Relaxed structures: SiC

The crystal structure of SiC was changed from Imm2 to wurtzite or P63mc. The composition was held, and the atoms and the lattice relaxed within each structure's symmetry.

SiC (Imm2), relaxed in PBE:
{"group": "Imm2", "cell": {"a": 3.027, "b": 3.107, "c": 22.786}, "sites": [["C", "2a", 0, 0, 0.8864], ["C", "2b", 0, 0.5, 0.154], ["C", "2b", 0, 0.5, 0.3472], ["C", "2b", 0, 0.5, 0.5573], ["C", "2b", 0, 0.5, 0.7509], ["Si", "2a", 0, 0, 0.1067], ["Si", "2a", 0, 0, 0.2989], ["Si", "2a", 0, 0, 0.5113], ["Si", "2a", 0, 0, 0.703], ["Si", "2b", 0, 0.5, 0.9343]]}
